Relaxed structures: TiPt3

Films of TiPt3 with (0001) faces were cut to different thicknesses. Each has the bulk's composition, and bare surfaces. The in-plane lattice was held at the bulk's, and all atoms relaxed.

TiPt3 (P63/mmc), relaxed in r2SCAN+D3(BJ)-ATM+SOC:
{"group": "P6_3/mmc", "cell": {"a": 5.537, "c": 9.014}, "sites": [["Pt", "6g", 0, 0.5, 0], ["Pt", "6h", 0.1669, 0.3338, 0.75], ["Ti", "2a", 0, 0, 0], ["Ti", "2c", "1/3", "2/3", 0.25]]}

The (0001) surface of TiPt3 (P63/mmc), 4.5 Å film, relaxed in r2SCAN:
8
Lattice="5.5507 0 0 -2.7754 4.8071 0 0 0 15.2475" pbc="T T F"
Pt 0 1.573 6.446
Pt -1.413 4.02 6.446
Pt 1.413 4.02 6.446
Ti 2.775 1.602 6.776
Ti 0 0 8.471
Pt 2.775 0.029 8.801
Pt 1.413 2.389 8.801
Pt 4.138 2.389 8.801

The (0001) surface of TiPt3 (P63/mmc), 4.5 Å film, relaxed in PBEsol:
8
Lattice="5.52 0 0 -2.76 4.7805 0 0 0 15.2475" pbc="T T F"
Pt 0 1.563 6.474
Pt -1.407 3.999 6.474
Pt 1.407 3.999 6.474
Ti 2.76 1.593 6.733
Ti 0 0 8.515
Pt 2.76 0.031 8.773
Pt 1.407 2.375 8.773
Pt 4.114 2.375 8.773

The (0001) surface of TiPt3 (P63/mmc), 4.5 Å film, relaxed in r2SCAN+D3(BJ)-ATM+SOC:
8
Lattice="5.5365 0 0 -2.7683 4.7948 0 0 0 15.2475" pbc="T T F"
Pt 0 1.569 6.463
Pt -1.409 4.01 6.463
Pt 1.409 4.01 6.463
Ti 2.768 1.598 6.741
Ti 0 0 8.507
Pt 2.768 0.029 8.784
Pt 1.409 2.383 8.784
Pt 4.127 2.383 8.784

The (0001) surface of TiPt3 (P63/mmc), 6.7 Å film, relaxed in r2SCAN:
12
Lattice="5.5507 0 0 -2.7754 4.8071 0 0 0 17.495" pbc="T T F"
Pt 0 1.556 6.514
Pt -1.427 4.029 6.514
Pt 1.427 4.029 6.514
Ti 2.775 1.602 6.567
Ti 0 0 8.748
Pt 2.775 0 8.748
Pt -1.388 2.404 8.748
Pt 1.388 2.404 8.748
Ti 0 3.205 10.928
Pt 1.348 0.778 10.981
Pt 4.203 0.778 10.981
Pt 2.775 3.251 10.981

The (0001) surface of TiPt3 (P63/mmc), 6.7 Å film, relaxed in PBEsol:
12
Lattice="5.52 0 0 -2.76 4.7805 0 0 0 17.495" pbc="T T F"
Pt 0 1.55 6.528
Pt -1.417 4.005 6.528
Pt 1.417 4.005 6.528
Ti 2.76 1.593 6.57
Ti 0 0 8.748
Pt 2.76 0 8.748
Pt -1.38 2.39 8.748
Pt 1.38 2.39 8.748
Ti 0 3.187 10.925
Pt 1.343 0.775 10.967
Pt 4.177 0.775 10.967
Pt 2.76 3.23 10.967

The (0001) surface of TiPt3 (P63/mmc), 6.7 Å film, relaxed in r2SCAN+D3(BJ)-ATM+SOC:
12
Lattice="5.5365 0 0 -2.7683 4.7948 0 0 0 17.495" pbc="T T F"
Pt 0 1.554 6.52
Pt -1.422 4.018 6.52
Pt 1.422 4.018 6.52
Ti 2.768 1.598 6.566
Ti 0 0 8.748
Pt 2.768 0 8.748
Pt -1.384 2.397 8.748
Pt 1.384 2.397 8.748
Ti 0 3.197 10.929
Pt 1.346 0.777 10.975
Pt 4.19 0.777 10.975
Pt 2.768 3.24 10.975

The (0001) surface of TiPt3 (P63/mmc), 11.2 Å film, relaxed in r2SCAN:
20
Lattice="5.5507 0 0 -2.7754 4.8071 0 0 0 21.9901" pbc="T T F"
Pt 0 1.56 6.488
Pt -1.424 4.027 6.488
Pt 1.424 4.027 6.488
Ti 2.775 1.602 6.587
Ti 0 0 8.643
Pt -1.38 2.408 8.743
Pt 1.38 2.408 8.743
Pt 0 4.798 8.743
Pt 1.388 0.801 10.995
Pt 4.163 0.801 10.995
Ti 0 3.205 10.995
Pt 2.775 3.205 10.995
Pt -1.38 2.408 13.247
Pt 1.38 2.408 13.247
Pt 0 4.798 13.247
Ti 0 0 13.347
Ti 2.775 1.602 15.403
Pt 0 1.56 15.502
Pt -1.424 4.027 15.502
Pt 1.424 4.027 15.502

The (0001) surface of TiPt3 (P63/mmc), 11.2 Å film, relaxed in PBEsol:
20
Lattice="5.52 0 0 -2.76 4.7805 0 0 0 21.9901" pbc="T T F"
Pt 0 1.553 6.517
Pt -1.415 4.004 6.517
Pt 1.415 4.004 6.517
Ti 2.76 1.593 6.599
Ti 0 0 8.67
Pt -1.373 2.394 8.754
Pt 1.373 2.394 8.754
Pt 0 4.772 8.754
Pt 1.381 0.798 10.995
Pt 4.139 0.798 10.995
Ti 0 3.187 10.995
Pt 2.76 3.185 10.995
Pt -1.373 2.394 13.236
Pt 1.373 2.394 13.236
Pt 0 4.772 13.236
Ti 0 0 13.32
Ti 2.76 1.593 15.391
Pt 0 1.553 15.473
Pt -1.415 4.004 15.473
Pt 1.415 4.004 15.473

The (0001) surface of TiPt3 (P63/mmc), 11.2 Å film, relaxed in r2SCAN+D3(BJ)-ATM+SOC:
20
Lattice="5.5365 0 0 -2.7683 4.7948 0 0 0 21.9901" pbc="T T F"
Pt 0 1.558 6.501
Pt -1.419 4.016 6.501
Pt 1.419 4.016 6.501
Ti 2.768 1.598 6.588
Ti 0 0 8.663
Pt -1.377 2.401 8.748
Pt 1.377 2.401 8.748
Pt 0 4.787 8.748
Pt 1.385 0.8 10.995
Pt 4.151 0.8 10.995
Ti 0 3.197 10.995
Pt 2.768 3.195 10.995
Pt -1.377 2.401 13.242
Pt 1.377 2.401 13.242
Pt 0 4.787 13.242
Ti 0 0 13.327
Ti 2.768 1.598 15.402
Pt 0 1.558 15.489
Pt -1.419 4.016 15.489
Pt 1.419 4.016 15.489

The (0001) surface of TiPt3 (P63/mmc), 15.7 Å film, relaxed in r2SCAN:
28
Lattice="5.5507 0 0 -2.7754 4.8071 0 0 0 26.4851" pbc="T T F"
Pt 0 1.562 6.472
Pt -1.422 4.026 6.472
Pt 1.422 4.026 6.472
Ti 2.775 1.602 6.586
Ti 0 0 8.609
Pt -1.379 2.409 8.736
Pt 1.379 2.409 8.736
Pt 0 4.797 8.736
Pt 1.389 0.802 10.988
Pt 4.162 0.802 10.988
Ti 0 3.205 10.995
Pt 2.775 3.203 10.988
Ti 0 0 13.243
Pt 2.775 0 13.243
Pt -1.388 2.404 13.243
Pt 1.388 2.404 13.243
Pt 0 1.604 15.497
Ti 2.775 1.602 15.49
Pt -1.386 4.005 15.497
Pt 1.386 4.005 15.497
Pt 2.775 0.01 17.749
Pt 1.397 2.398 17.749
Pt 4.154 2.398 17.749
Ti 0 0 17.876
Ti 0 3.205 19.899
Pt 1.353 0.781 20.013
Pt 4.198 0.781 20.013
Pt 2.775 3.245 20.013

The (0001) surface of TiPt3 (P63/mmc), 15.7 Å film, relaxed in PBEsol:
28
Lattice="5.52 0 0 -2.76 4.7805 0 0 0 26.4851" pbc="T T F"
Pt 0 1.555 6.515
Pt -1.413 4.003 6.515
Pt 1.413 4.003 6.515
Ti 2.76 1.593 6.608
Ti 0 0 8.652
Pt -1.372 2.395 8.759
Pt 1.372 2.395 8.759
Pt 0 4.771 8.759
Pt 1.383 0.798 11
Pt 4.137 0.798 11
Ti 0 3.187 11.004
Pt 2.76 3.184 11
Ti 0 0 13.243
Pt 2.76 0 13.243
Pt -1.38 2.39 13.243
Pt 1.38 2.39 13.243
Pt 0 1.597 15.485
Ti 2.76 1.593 15.481
Pt -1.377 3.982 15.485
Pt 1.377 3.982 15.485
Pt 2.76 0.01 17.726
Pt 1.388 2.385 17.726
Pt 4.132 2.385 17.726
Ti 0 0 17.834
Ti 0 3.187 19.877
Pt 1.347 0.778 19.97
Pt 4.173 0.778 19.97
Pt 2.76 3.225 19.97

The (0001) surface of TiPt3 (P63/mmc), 15.7 Å film, relaxed in r2SCAN+D3(BJ)-ATM+SOC:
28
Lattice="5.5365 0 0 -2.7683 4.7948 0 0 0 26.4851" pbc="T T F"
Pt 0 1.559 6.493
Pt -1.418 4.015 6.493
Pt 1.418 4.015 6.493
Ti 2.768 1.598 6.589
Ti 0 0 8.638
Pt -1.376 2.402 8.746
Pt 1.376 2.402 8.746
Pt 0 4.785 8.746
Pt 1.387 0.801 10.993
Pt 4.15 0.801 10.993
Ti 0 3.197 10.999
Pt 2.768 3.193 10.993
Ti 0 0 13.243
Pt 2.768 0 13.243
Pt -1.384 2.397 13.243
Pt 1.384 2.397 13.243
Pt 0 1.601 15.492
Ti 2.768 1.598 15.486
Pt -1.381 3.994 15.492
Pt 1.381 3.994 15.492
Pt 2.768 0.01 17.74
Pt 1.392 2.393 17.74
Pt 4.144 2.393 17.74
Ti 0 0 17.847
Ti 0 3.197 19.896
Pt 1.35 0.78 19.992
Pt 4.186 0.78 19.992
Pt 2.768 3.236 19.992
